Relaxed structures: Au5Ni4

In Au5Ni4, the spins of the Ni atoms were started parallel, alternating in sign from one plane of Ni to the next, or absent. The atoms, the lattice and the sizes of the moments relaxed in each state.

Au5Ni4 (C2/m), spins ferromagnetic, relaxed in PBEsol (VASP):
{"group": "C2/m", "cell": {"a": 8.758, "b": 3.683, "c": 8.293, "beta": 108.17}, "sites": [["Au", "2a", 0, 0, 0], ["Au", "4i", 0.0051, 0, 0.3398], ["Au", "4i", 0.1805, 0.5, 0.2254], ["Ni", "4i", 0.1689, 0.5, 0.554], ["Ni", "4i", 0.169, 0.5, 0.8934]]}

Au5Ni4 (C2/m), spins alternating (010) planes, relaxed in PBEsol (VASP):
{"group": "C2/m", "cell": {"a": 8.713, "b": 3.709, "c": 8.27, "beta": 108.16}, "sites": [["Au", "2a", 0, 0, 0], ["Au", "4i", 0.0065, 0, 0.3402], ["Au", "4i", 0.1806, 0.5, 0.225], ["Ni", "4i", 0.1678, 0.5, 0.5549], ["Ni", "4i", 0.168, 0.5, 0.8924]]}

Au5Ni4 (C2/m), no spin, relaxed in PBEsol (VASP):
{"group": "C2/m", "cell": {"a": 8.736, "b": 3.695, "c": 8.284, "beta": 108.28}, "sites": [["Au", "2a", 0, 0, 0], ["Au", "4i", 0.0061, 0, 0.3401], ["Au", "4i", 0.1808, 0.5, 0.2253], ["Ni", "4i", 0.1681, 0.5, 0.5547], ["Ni", "4i", 0.1684, 0.5, 0.8928]]}
